Tetragonal BaYCrNiO5 from first principles

This crystal was modelled from BaYCuNiO5 (P4mm) by replacing Cu by Cr.

VASP relaxed the cell in r2SCAN, with PBE PAW potentials (O, Cr, Ni, Y_sv, Ba_sv_GW), a 520 eV cutoff, Gaussian smearing of 0.1 eV. That geometry also served for the hybrid HSE06 (VASP). A copy was also relaxed with PBEsol (VASP).

Computing times, on virtual CPUs of a shared Intel Xeon server
Method | k-points | One run
r2SCAN (VASP) | 8×8×4 | not given
PBEsol (VASP) | 8×8×4 | not given
N12-SX (VASP) | 4×4×2 | not given
HSE06 (VASP) | 8×8×4 | not given
PBEsol+DMFT (w2dynamics) | 10×10×6 | 18 min on 8 CPUs
One run is the wall time to compute the 9-atom cell from scratch, at fixed geometry with those k-points, plus any analysis of its bands, orbitals and charges, which differs between methods. HSE06 (VASP) takes its exact exchange from every second k-point along each axis. DMFT's k-points and times are for primitive cells, which can have fewer atoms, and one run covers its bands and all the iterations of its loop.

r2SCAN tends to overstate a metal's moments. Optical values are for the mean permittivity over polarisations, from direct transitions, broadened by 0.1 eV or more, and lack excitons, local fields and phonons. They have a k-mesh of their own (14×14×8), which can leave them a few per cent off. Free electrons have Gaussian fillings of 0.2 eV here, and an assumed damping of 0.1 eV. In tests on known metals, the reflectance of orange or red light was typically 5 points off, but up to 30 in coloured ones such as copper and gold. Where d or f shells are partly filled, semilocal DFT can put their empty levels several eV too low, or make an insulator a metal, and the spectrum is then far off. HSE06 tends to make a metal's bands too wide and its moments too large, so a GGA is often nearer to measurement. The spins were started parallel, and another order may lie lower.

The crystal is tetragonal (P4mm). Its primitive cell in JSON:
{"lattice_angstrom": [[3.8231, 0.0, 0.0], [0.0, 3.8231, 0.0], [0.0, 0.0, 7.7776]], "species": ["O", "O", "O", "O", "O", "Ni", "Cr", "Y", "Ba"], "fractional": [[0.5, 0.5, 0.9667], [0.5, 0.0, 0.3112], [0.0, 0.5, 0.3112], [0.5, 0.0, 0.678], [0.0, 0.5, 0.678], [0.5, 0.5, 0.299], [0.5, 0.5, 0.7328], [0.0, 0.0, 0.4952], [0.0, 0.0, 0.0265]]}

Property | Method and value
Formation energy (eV/atom) | r2SCAN gives −2.635, PBEsol gives −2.413
Spin moment per atom (μB) | r2SCAN gives 0.33, HSE06 gives 0.33, PBEsol gives 0.28
Volume per atom (Å³) | r2SCAN gives 12.63, PBEsol gives 12.15
Reflectance at 589 nm (%) | r2SCAN gives 19.4, PBEsol gives 21.8

It has no band gap in r2SCAN, and the states at the Fermi level are mainly Cr d, Ni d and O p. It has none in HSE06 either. Dynamical mean-field theory (PBEsol+DMFT in w2dynamics; U = 5.7 eV and J = 0.7 eV on Cr d; U = 8.9 eV and J = 0.93 eV on Ni d; a static U of 8 eV on O p) describes the paramagnet at 600 K. Such results depend on U and J, and some true Mott insulators stay metals. The paramagnet is a bad metal, in which d electrons of Cr scatter too strongly to form quasiparticles, so it has no mass enhancement. It has unscreened d moments of up to 2.9 μB.

At 0 K, the machine-learned potential PET-OMat-S finds it unstable, with imaginary vibration in a supercell of 36 atoms (down to 102i cm⁻¹).